Relaxed structures: LaHBrI

Hydrostatic pressure was applied to LaHBrI. The atoms and the lattice relaxed at each pressure.

LaHBrI (R3m), relaxed in LDA (GPAW):
{"group": "R3m", "cell": {"a": 4.084, "c": 21.427}, "sites": [["Br", "3a", 0, 0, 0.7549], ["H", "3a", 0, 0, 0.3319], ["I", "3a", 0, 0, 0.5664], ["La", "3a", 0, 0, 0.0007]]}

LaHBrI (R3m), relaxed in vdW-DF-cx (SIESTA):
{"group": "R3m", "cell": {"a": 4.123, "c": 21.745}, "sites": [["Br", "3a", 0, 0, 0.2441], ["H", "3a", 0, 0, 0.6681], ["I", "3a", 0, 0, 0.4346], ["La", "3a", 0, 0, 0.9994]]}

LaHBrI (R3m), at 0.5 GPa, relaxed in HSE06+D3 (VASP):
{"group": "R3m", "cell": {"a": 4.138, "c": 22.189}, "sites": [["Br", "3a", 0, 0, 0.2472], ["H", "3a", 0, 0, 0.6679], ["I", "3a", 0, 0, 0.4316], ["La", "3a", 0, 0, 0.9995]]}

LaHBrI (R3m), at 0.5 GPa, relaxed in rVV10 (our DFT code):
{"group": "R3m", "cell": {"a": 4.174, "c": 21.816}, "sites": [["Br", "3a", 0, 0, 0.7563], ["H", "3a", 0, 0, 0.3324], ["I", "3a", 0, 0, 0.5646], ["La", "3a", 0, 0, 0.0006]]}

LaHBrI (R3m), at 0.5 GPa, relaxed in r2SCAN+D3(BJ) (our DFT code):
{"group": "R3m", "cell": {"a": 4.145, "c": 21.943}, "sites": [["Br", "3a", 0, 0, 0.7544], ["H", "3a", 0, 0, 0.3323], ["I", "3a", 0, 0, 0.5666], ["La", "3a", 0, 0, 0.0005]]}

LaHBrI (R3m), at 1 GPa, relaxed in HSE06+D3 (VASP):
{"group": "R3m", "cell": {"a": 4.122, "c": 21.874}, "sites": [["Br", "3a", 0, 0, 0.2459], ["H", "3a", 0, 0, 0.6679], ["I", "3a", 0, 0, 0.4329], ["La", "3a", 0, 0, 0.9995]]}

LaHBrI (R3m), at 1 GPa, relaxed in rVV10 (our DFT code):
{"group": "R3m", "cell": {"a": 4.159, "c": 21.621}, "sites": [["Br", "3a", 0, 0, 0.2429], ["H", "3a", 0, 0, 0.6676], ["I", "3a", 0, 0, 0.4362], ["La", "3a", 0, 0, 0.9994]]}

LaHBrI (R3m), at 1 GPa, relaxed in r2SCAN+D3(BJ) (our DFT code):
{"group": "R3m", "cell": {"a": 4.13, "c": 21.702}, "sites": [["Br", "3a", 0, 0, 0.2447], ["H", "3a", 0, 0, 0.6677], ["I", "3a", 0, 0, 0.4344], ["La", "3a", 0, 0, 0.9995]]}

LaHBrI (R3m), at 1.5 GPa, relaxed in HSE06+D3 (VASP):
{"group": "R3m", "cell": {"a": 4.107, "c": 21.611}, "sites": [["Br", "3a", 0, 0, 0.7551], ["H", "3a", 0, 0, 0.3321], ["I", "3a", 0, 0, 0.566], ["La", "3a", 0, 0, 0.0005]]}

LaHBrI (R3m), at 1.5 GPa, relaxed in rVV10 (our DFT code):
{"group": "R3m", "cell": {"a": 4.144, "c": 21.458}, "sites": [["Br", "3a", 0, 0, 0.2423], ["H", "3a", 0, 0, 0.6676], ["I", "3a", 0, 0, 0.4368], ["La", "3a", 0, 0, 0.9994]]}

LaHBrI (R3m), at 1.5 GPa, relaxed in r2SCAN+D3(BJ) (our DFT code):
{"group": "R3m", "cell": {"a": 4.116, "c": 21.509}, "sites": [["Br", "3a", 0, 0, 0.7561], ["H", "3a", 0, 0, 0.3323], ["I", "3a", 0, 0, 0.5648], ["La", "3a", 0, 0, 0.0006]]}

LaHBrI (R3m), at 2 GPa, relaxed in HSE06+D3 (VASP):
{"group": "R3m", "cell": {"a": 4.094, "c": 21.409}, "sites": [["Br", "3a", 0, 0, 0.756], ["H", "3a", 0, 0, 0.332], ["I", "3a", 0, 0, 0.5652], ["La", "3a", 0, 0, 0.0006]]}

LaHBrI (R3m), at 2 GPa, relaxed in rVV10 (our DFT code):
{"group": "R3m", "cell": {"a": 4.131, "c": 21.318}, "sites": [["Br", "3a", 0, 0, 0.2417], ["H", "3a", 0, 0, 0.6677], ["I", "3a", 0, 0, 0.4374], ["La", "3a", 0, 0, 0.9994]]}

LaHBrI (R3m), at 2 GPa, relaxed in r2SCAN+D3(BJ) (our DFT code):
{"group": "R3m", "cell": {"a": 4.102, "c": 21.346}, "sites": [["Br", "3a", 0, 0, 0.7568], ["H", "3a", 0, 0, 0.3323], ["I", "3a", 0, 0, 0.5642], ["La", "3a", 0, 0, 0.0006]]}

LaHBrI (R3m), at 2 GPa, relaxed in LDA (GPAW):
{"group": "R3m", "cell": {"a": 4.031, "c": 20.688}, "sites": [["Br", "3a", 0, 0, 0.7581], ["H", "3a", 0, 0, 0.3318], ["I", "3a", 0, 0, 0.5632], ["La", "3a", 0, 0, 0.0008]]}

LaHBrI (R3m), at 2 GPa, relaxed in vdW-DF-cx (SIESTA):
{"group": "R3m", "cell": {"a": 4.067, "c": 21.046}, "sites": [["Br", "3a", 0, 0, 0.2411], ["H", "3a", 0, 0, 0.6681], ["I", "3a", 0, 0, 0.4377], ["La", "3a", 0, 0, 0.9993]]}
